Relaxed structures: In3PSb2

A uniaxial stress strained In3PSb2 along [100]. Positive strain is tensile. Indices refer to the conventional cell of the ordered crystal (Imm2). On the cubic axes of the simpler crystal in which P and Sb aren't told apart, [100] is of the type <110>. The atoms and the rest of the lattice relaxed, so that the only stress is the imposed one.

In3PSb2 (Imm2), -1.5% uniaxial strain along [100], relaxed in PBEsol (VASP):
{"group": "Imm2", "cell": {"a": 4.391, "b": 13.385, "c": 6.341}, "sites": [["In", "2a", 0, 0, 0.028], ["In", "4d", 0, 0.3459, 0.9836], ["P", "2b", 0, 0.5, 0.7474], ["Sb", "4d", 0, 0.1654, 0.7537]]}

In3PSb2 (Imm2), -0.75% uniaxial strain along [100], relaxed in PBEsol (VASP):
{"group": "Imm2", "cell": {"a": 4.425, "b": 13.383, "c": 6.316}, "sites": [["In", "2a", 0, 0, 0.0286], ["In", "4d", 0, 0.346, 0.9842], ["P", "2b", 0, 0.5, 0.7467], ["Sb", "4d", 0, 0.1655, 0.7531]]}

In3PSb2 (Imm2), +0.75% uniaxial strain along [100], relaxed in PBEsol (VASP):
{"group": "Imm2", "cell": {"a": 4.491, "b": 13.381, "c": 6.264}, "sites": [["In", "2a", 0, 0, 0.9702], ["In", "4d", 0, 0.3461, 0.0145], ["P", "2b", 0, 0.5, 0.2547], ["Sb", "4d", 0, 0.1655, 0.2481]]}

In3PSb2 (Imm2), +1.5% uniaxial strain along [100], relaxed in PBEsol (VASP):
{"group": "Imm2", "cell": {"a": 4.525, "b": 13.38, "c": 6.238}, "sites": [["In", "2a", 0, 0, 0.9696], ["In", "4d", 0, 0.3462, 0.0139], ["P", "2b", 0, 0.5, 0.2553], ["Sb", "4d", 0, 0.1656, 0.2487]]}

In3PSb2 (Imm2), +1.5% uniaxial strain along [100], other dimensions held, relaxed in PBEsol (VASP):
{"group": "Imm2", "cell": {"a": 4.525, "b": 13.382, "c": 6.29}, "sites": [["In", "2a", 0, 0, 0.9698], ["In", "4d", 0, 0.3461, 0.0139], ["P", "2b", 0, 0.5, 0.2548], ["Sb", "4d", 0, 0.1655, 0.2488]]}
